Computed properties of TaIrNi4 (F-43m)

This crystal was derived from TaRhCu4 (F-43m) by replacing Rh by Ir, then replacing Cu by Ni.

Our DFT code relaxed the cell in r2SCAN, with our DFT code's soft PAW datasets, plane waves to 500 eV, Gaussian smearing of 0.1 eV. A copy was also relaxed with the hybrid HSE06 (our DFT code), PBEsol (our DFT code) and the machine-learned potential SevenNet-l3i5.

Computing times, on virtual CPUs of a shared AMD EPYC server
Method | k-points | One run
r2SCAN (our DFT code) | 10×10×10 | 44 s on 1 CPU
r2SCAN (VASP) | 10×10×10 | not given
PBEsol (our DFT code) | 10×10×10 | 28 s on 1 CPU
LAK (VASP) | 10×10×10 | not given
MS-PBEl (VASP) | 10×10×10 | not given
HSE06 (our DFT code) | 8×8×8 | 35 s on 6 CPUs
SevenNet-l3i5 | n/a | under 1 s on 1 CPU
One run is the wall time to compute the 6-atom cell from scratch, at fixed geometry with those k-points, plus any analysis of its bands, orbitals and charges, which differs between methods.

The properties listed below are for a state with no moment on Ni. HSE06 tends to make a metal's bands too wide and its moments too large, so a GGA is often nearer to measurement. The density of states is a broadened average over interpolated bands, and can be 20% or more from the value at the Fermi level itself.

The crystal is cubic (F-43m). Its primitive cell in POSCAR format:
TaIrNi4
1.0
0 3.2944 3.2944
3.2944 0 3.2944
3.2944 3.2944 0
Ni Ir Ta
4 1 1
Direct
0.3756 0.8733 0.3756
0.3756 0.3756 0.8733
0.3756 0.3756 0.3756
0.8733 0.3756 0.3756
0.75 0.75 0.75
0 0 0

At 0 K, PBEsol finds no imaginary vibration at the zone centre.

Formation energy (eV/atom): r2SCAN gives −0.303, HSE06 gives −0.198, PBEsol gives −0.326, SevenNet-l3i5 gives −0.298
Volume per atom (Å³): r2SCAN gives 11.92, HSE06 gives 11.86, PBEsol gives 11.82, SevenNet-l3i5 gives 12.21
Bulk modulus (GPa): HSE06 gives 275, SevenNet-l3i5 gives 273
Density of states within 0.4 eV of E_F (states/eV per atom): r2SCAN gives 1.00, HSE06 gives 0.63, PBEsol gives 1.09
Shear modulus (GPa): HSE06 gives 123, SevenNet-l3i5 gives 80
Debye temperature from elasticity (K): HSE06 gives 430, SevenNet-l3i5 gives 351

It has no band gap in r2SCAN, and the states at the Fermi level are mainly Ni d. It has none in HSE06 either.